Relaxed structures: Rb2PtC2

Films of Rb2PtC2 with (11-20) faces were cut to different thicknesses. Each has the bulk's composition, and bare surfaces. Indices refer to the conventional cell of the ordered crystal (P-3m1). The in-plane lattice was held at the bulk's, and all atoms relaxed.

The (11-20) surface of Rb2PtC2 (P-3m1), 5.5 Å film, relaxed in r2SCAN (VASP):
10
Lattice="9.3613 0 0 0 5.2033 0 0 0 15.7404" pbc="T T F"
Rb 7.017 0.922 6.143
Rb 2.344 4.281 6.143
C 0 0.635 7.864
C 4.681 0.635 7.876
Pt 0 2.602 7.864
Pt 4.681 2.602 7.876
C 0 4.568 7.864
C 4.68 4.568 7.876
Rb 2.337 0.922 9.598
Rb 7.025 4.281 9.598

The (11-20) surface of Rb2PtC2 (P-3m1), 5.5 Å film, relaxed in PBE (GPAW):
10
Lattice="9.4717 0 0 0 5.2321 0 0 0 15.7404" pbc="T T F"
Rb 7.098 0.957 6.142
Rb 2.374 4.275 6.142
C 0 0.638 7.861
C 4.736 0.638 7.88
Pt 0 2.616 7.861
Pt 4.736 2.616 7.88
C 0 4.594 7.861
C 4.735 4.594 7.88
Rb 2.362 0.957 9.598
Rb 7.109 4.275 9.598

The (11-20) surface of Rb2PtC2 (P-3m1), 8.2 Å film, relaxed in r2SCAN (VASP):
15
Lattice="9.3613 0 0 0 5.2033 0 0 0 18.4808" pbc="T T F"
C 4.643 0.633 6.602
Rb 7.534 1.002 6.584
Pt 4.681 2.602 6.61
Rb 1.828 4.201 6.584
C 4.718 4.57 6.602
C 9.359 0.636 9.24
Rb 3.171 1.219 9.24
Pt 0 2.602 9.24
Rb 6.19 3.984 9.24
C 0.002 4.567 9.24
C 4.643 0.633 11.879
Rb 7.534 1.002 11.897
Pt 4.681 2.602 11.871
Rb 1.828 4.201 11.897
C 4.718 4.57 11.879

The (11-20) surface of Rb2PtC2 (P-3m1), 8.2 Å film, relaxed in PBE (GPAW):
15
Lattice="9.4717 0 0 0 5.2321 0 0 0 18.4808" pbc="T T F"
Rb 7.606 1.031 6.541
Rb 1.866 4.202 6.541
C 4.699 0.637 6.576
Pt 4.736 2.616 6.576
C 4.772 4.595 6.576
C 9.468 0.64 9.24
Rb 3.212 1.256 9.24
Pt 0 2.616 9.24
Rb 6.259 3.976 9.24
C 0.003 4.592 9.24
C 4.699 0.637 11.905
Rb 7.606 1.031 11.94
Pt 4.736 2.616 11.905
Rb 1.866 4.202 11.94
C 4.772 4.595 11.905

The (11-20) surface of Rb2PtC2 (P-3m1), 11.0 Å film, relaxed in r2SCAN (VASP):
20
Lattice="9.3613 0 0 0 5.2033 0 0 0 21.2212" pbc="T T F"
Rb 7.491 0.922 6.487
Rb 1.87 4.281 6.487
C 4.645 0.634 6.922
Pt 4.681 2.602 6.924
C 4.716 4.57 6.922
C 0.006 0.635 8.938
Pt 0 2.602 8.92
C 9.355 4.568 8.938
Rb 3.122 1.201 9.49
Rb 6.24 4.002 9.49
Rb 7.802 1.201 11.731
Rb 1.559 4.002 11.731
C 4.687 0.635 12.283
Pt 4.681 2.602 12.301
C 4.675 4.568 12.283
C 9.326 0.634 14.3
Pt 0 2.602 14.297
C 0.036 4.57 14.3
Rb 2.811 0.922 14.734
Rb 6.551 4.281 14.734

The (11-20) surface of Rb2PtC2 (P-3m1), 11.0 Å film, relaxed in PBE (GPAW):
20
Lattice="9.4717 0 0 0 5.2321 0 0 0 21.2212" pbc="T T F"
Rb 7.569 0.956 6.438
Rb 1.903 4.276 6.438
C 4.701 0.637 6.857
Pt 4.736 2.616 6.855
C 4.77 4.595 6.857
C 0.005 0.639 8.914
Pt 0 2.616 8.899
C 9.467 4.593 8.914
Rb 3.166 1.231 9.451
Rb 6.305 4.001 9.451
Rb 7.902 1.231 11.77
Rb 1.57 4.001 11.77
C 4.741 0.639 12.307
Pt 4.736 2.616 12.322
C 4.731 4.593 12.307
C 9.437 0.637 14.364
Pt 0 2.616 14.366
C 0.035 4.595 14.364
Rb 2.833 0.956 14.784
Rb 6.639 4.276 14.784
